Tetragonal LiAuF4 from first principles

LiAuF4 was modelled from NaAgF4 (I4/mcm) by replacing Ag by Au, then replacing Na by Li.

Structure relaxed by HSE06 in our DFT code. Relaxed separately: r2SCAN (our DFT code) and the machine-learned potential SevenNet-l3i5.

Computing times, on virtual CPUs of a shared AMD EPYC server
Method | k-points | One run
HSE06 (our DFT code) | 6×6×6 | 41 s on 4 CPUs
r2SCAN (our DFT code) | 6×6×6 | 31 s on 1 CPU
r2SCAN+D3(BJ) (our DFT code) | 6×6×6 | 18 s on 1 CPU
DD-RSH-CAM (VASP) | 3×3×3 | not given
SevenNet-l3i5 | n/a | under 1 s on 1 CPU
One run is the wall time to compute the 12-atom cell from scratch, at fixed geometry with those k-points, plus any analysis of its bands, orbitals and charges, which differs between methods. One run of DD-RSH-CAM (VASP) leaves out the run for its permittivity.

A machine-learned potential finds that this structure, once disturbed, distorts and gains at least 57 meV per atom.

The crystal is tetragonal (I4/mcm). Its primitive cell in extended XYZ format, in Å:
12
Lattice="-2.7379 2.7379 5.0935 2.7379 -2.7379 5.0935 2.7379 2.7379 -5.0935" pbc="T T T"
F 0.962 3.7 1.364
F 1.775 -0.962 3.729
F 1.775 0.962 1.364
F 0.962 1.775 3.729
F 1.775 -0.962 6.458
F 0.962 3.7 -1.364
F 0.962 1.775 6.458
F 1.775 0.962 -1.364
Li 0 0 2.547
Li 0 0 7.64
Au 0 2.738 0
Au 2.738 0 0

Property | Method and value
Band gap (eV) | HSE06 gives 4.16, r2SCAN gives 2.33
Formation energy (eV/atom) | HSE06 gives −1.736, r2SCAN gives −1.868, SevenNet-l3i5 gives −1.715
Volume per atom (Å³) | HSE06 gives 12.73, r2SCAN gives 12.27, SevenNet-l3i5 gives 12.63
Harmonic-mean hole mass (m_e) | r2SCAN gives 1.97

In HSE06 the gap is nearly direct. The hybrid DD-RSH-CAM in the program VASP disagrees on the band gap, giving 7.67 eV. Local-orbital LDA in the program SIESTA disagrees on the volume per atom, giving 11.30 Å³.

A sample of this composition has been made, with a cell that fits P2/c (Engelmann et al., 1991).

At 0 K, HSE06 finds it unstable, with imaginary vibration at the zone centre (down to 156i cm⁻¹).